Magnetic moments of Sc3Ni2GeSi2 (Cmcm)

The starting structure is that of Tm3Ru2Ge3 (Cmcm), with Ru replaced by Ni, the Ge on one of its sites replaced by Si, and Tm replaced by Sc.

Method
VASP relaxed the atoms and the lattice in PBE, with PBE PAW potentials (Si, Sc_sv, Ni_pv, Ge_d), a 520 eV cutoff, Gaussian smearing of 0.1 eV and 7×7×2 k-points along the computed cell's own vectors. The spins are collinear and spin–orbit coupling is left out, so no moment has an orbital part. An atom's moment is the part within a sphere round it, so the atoms' moments needn't add up to the cell's.

Computing times, on virtual CPUs of a shared Intel Xeon server
Method | k-points | Work | Runs | Total CPU time
PBE (VASP) | 7×7×2 | 1 cell of 16 atoms, relaxed | 4 | 3 h
A total includes any relaxation, mostly from another method's geometry, and further runs for band edges, spin states, other properties or references, whose cells and meshes can differ.

The PBE formation energy is against the pure elements, each relaxed by the same method, and has no fitted corrections. In a test on known compounds, such values lay typically 0.05 eV per atom from measured enthalpies, and over 0.18 in one case of ten. It doesn't show whether the crystal is stable against other compounds.

Structure
The crystal is orthorhombic (Cmcm). Its 16-atom cell in JSON:
{"lattice_angstrom": [[1.9941, -4.8781, 0.0], [1.9941, 4.8781, 0.0], [0.0, 0.0, 13.1658]], "species": ["Si", "Si", "Si", "Si", "Sc", "Sc", "Sc", "Sc", "Sc", "Sc", "Ni", "Ni", "Ni", "Ni", "Ge", "Ge"], "fractional": [[0.6148, 0.3852, 0.9599], [0.3852, 0.6148, 0.0401], [0.6148, 0.3852, 0.5401], [0.3852, 0.6148, 0.4599], [0.9183, 0.0817, 0.8902], [0.0817, 0.9183, 0.1098], [0.9183, 0.0817, 0.6098], [0.0817, 0.9183, 0.3902], [0.6411, 0.3589, 0.75], [0.3589, 0.6411, 0.25], [0.7918, 0.2082, 0.4081], [0.2082, 0.7918, 0.5919], [0.7918, 0.2082, 0.0919], [0.2082, 0.7918, 0.9081], [0.3456, 0.6544, 0.75], [0.6544, 0.3456, 0.25]]}

Spin moments in μB, in the same order of atoms:
PBE: 0.00 0.00 0.00 0.00 0.00 0.00 0.00 0.00 0.00 0.00 0.00 0.00 0.00 0.00 0.00 0.00

Results
Property | Method and value
Net spin moment of the 16-atom cell | PBE gives 0.00 μB
Formation energy | PBE gives −0.877 eV/atom
Volume | PBE gives 16.01 Å³ per atom

In PBE the state given has no atom with a moment of 0.1 μB or more, and no gap or one of under 0.1 eV. Its spins started with sizes of 1.5 μB on Ni. The crystal was first relaxed from a start with parallel spins, and two other patterns of signs were then tried at that geometry. Both ended with much the same moments as the first. An order that wasn't tried may lie lower. The relaxation kept the symmetry of the atoms and their starting spins. Any distortions of under 0.02 Å were then averaged out.